Relaxed structures: HfTiIr2Si4

In HfTiIr2Si4, one Ir atom in 8 (site 1 of 2) was replaced by Co, Pd or Pt. All runs used one cell of 32 atoms, in which the atoms and the lattice relaxed.

HfTiIr2Si4 (Pm), relaxed in PBEsol:
{"group": "Pm", "cell": {"a": 4.686, "b": 3.865, "c": 6.407, "beta": 90.91}, "sites": [["Hf", "1a", 0.8529, 0, 0.8137], ["Ir", "1b", 0.1045, 0.5, 0.184], ["Ir", "1b", 0.3953, 0.5, 0.6833], ["Si", "1a", 0.1712, 0, 0.4499], ["Si", "1a", 0.3356, 0, 0.9684], ["Si", "1b", 0.62, 0.5, 0.0499], ["Si", "1b", 0.8739, 0.5, 0.5302], ["Ti", "1a", 0.6466, 0, 0.3205]]}

Co substituting for Ir (site 1 of 2) in HfTiIr2Si4 (Pm), 1 in 8, relaxed in PBEsol:
32
Lattice="-4.6249 0 -6.3448 4.7536 0 -6.4392 4.6893 -7.69 -0.0472" pbc="T T T"
Ir 0.625 -1.924 -11.613
Ti 3.144 -3.851 -10.753
Si 5.608 -7.676 -9.928
Si 0.899 -3.874 -9.92
Si 4.222 -5.767 -9.395
Si -0.481 -1.93 -9.389
Ir 1.94 -5.767 -8.448
Co 6.612 -5.767 -8.44
Ir 1.95 -1.894 -8.441
Hf -0.622 -3.887 -7.586
Hf 4.067 -3.836 -7.613
Hf -0.623 -0.009 -7.566
Si 6.332 -7.662 -6.674
Si 6.332 -3.873 -6.674
Si 1.634 -3.825 -6.625
Si -3.055 -0.02 -6.578
Si 7.667 -5.767 -6.158
Si 2.944 -5.767 -6.106
Si -1.712 -1.947 -6.058
Si 2.977 -1.898 -6.106
Ir 5.227 -5.767 -5.299
Ir 0.556 -5.767 -5.183
Ir 0.561 -1.921 -5.221
Ti 7.769 -7.684 -4.409
Ti 3.07 -3.83 -4.398
Ti -1.619 -0.015 -4.351
Si 5.524 -7.661 -3.575
Si 0.854 -3.859 -3.489
Si 4.035 -5.767 -3.063
Si -0.545 -1.915 -2.997
Ir 1.886 -1.951 -2.049
Hf 4.003 -7.648 -1.241

Pd substituting for Ir (site 1 of 2) in HfTiIr2Si4 (Pm), 1 in 8, relaxed in PBEsol:
32
Lattice="-4.6789 0 -6.4141 4.7308 0 -6.4538 4.7048 -7.7008 -0.0199" pbc="T T T"
Ir 0.543 -1.933 -11.695
Ti 3.081 -3.817 -10.793
Si 0.851 -3.836 -9.964
Si 0.823 -0.037 -10.029
Si 4.113 -5.776 -9.478
Si -0.56 -1.942 -9.429
Pd 6.542 -5.776 -8.569
Ir 1.873 -5.776 -8.478
Ir 1.902 -1.883 -8.472
Hf 4.063 -7.688 -7.65
Hf -0.67 -3.903 -7.61
Hf 4.063 -3.863 -7.65
Si 1.614 -3.846 -6.686
Si -3.091 -0.004 -6.666
Si 6.301 -3.838 -6.604
Si 1.596 -0.012 -6.584
Si 2.946 -5.776 -6.12
Si 7.663 -5.776 -6.094
Si -1.744 -1.923 -6.117
Si 2.961 -1.927 -6.137
Ir 5.232 -5.776 -5.294
Ir 0.518 -1.917 -5.261
Ir 0.526 -5.776 -5.214
Ti 3.066 -3.841 -4.403
Ti -1.639 -0.009 -4.383
Ti 3.055 -0.034 -4.359
Si 0.797 -3.813 -3.595
Si 0.825 -0.014 -3.53
Si 4.15 -5.776 -3.071
Si -0.586 -1.908 -2.995
Ir 1.876 -1.967 -2.038
Hf 4.009 -7.648 -1.196

Pt substituting for Ir (site 1 of 2) in HfTiIr2Si4 (Pm), 1 in 8, relaxed in PBEsol:
32
Lattice="-4.6537 0 -6.418 4.7095 0 -6.4608 4.6816 -7.7347 -0.0214" pbc="T T T"
Ir 0.534 -1.936 -11.698
Ti 3.076 -3.852 -10.812
Si 0.851 -3.848 -9.971
Si 0.831 -0.033 -10.03
Si 4.12 -5.801 -9.503
Si -0.562 -1.944 -9.447
Pt 6.549 -5.801 -8.56
Ir 1.883 -5.801 -8.488
Ir 1.884 -1.923 -8.481
Hf 4.05 -7.721 -7.664
Hf 4.05 -3.881 -7.664
Hf -0.672 -3.893 -7.623
Si 1.604 -7.733 -6.68
Si 1.604 -3.869 -6.68
Si 6.265 -3.846 -6.599
Si 1.584 -0.022 -6.578
Si 2.935 -5.801 -6.137
Si 7.613 -5.801 -6.122
Si -1.743 -1.924 -6.119
Si 2.938 -1.944 -6.14
Ir 0.517 -5.801 -5.253
Ir 5.203 -5.801 -5.285
Ir 0.506 -1.932 -5.259
Ti 3.053 -7.73 -4.401
Ti 3.053 -3.872 -4.401
Ti 3.048 -0.015 -4.373
Si 0.804 -3.835 -3.59
Si 0.823 -0.019 -3.531
Si 4.148 -5.801 -3.061
Si -0.589 -1.923 -3.007
Ir 1.856 -1.945 -2.041
Hf 3.982 -7.709 -1.205
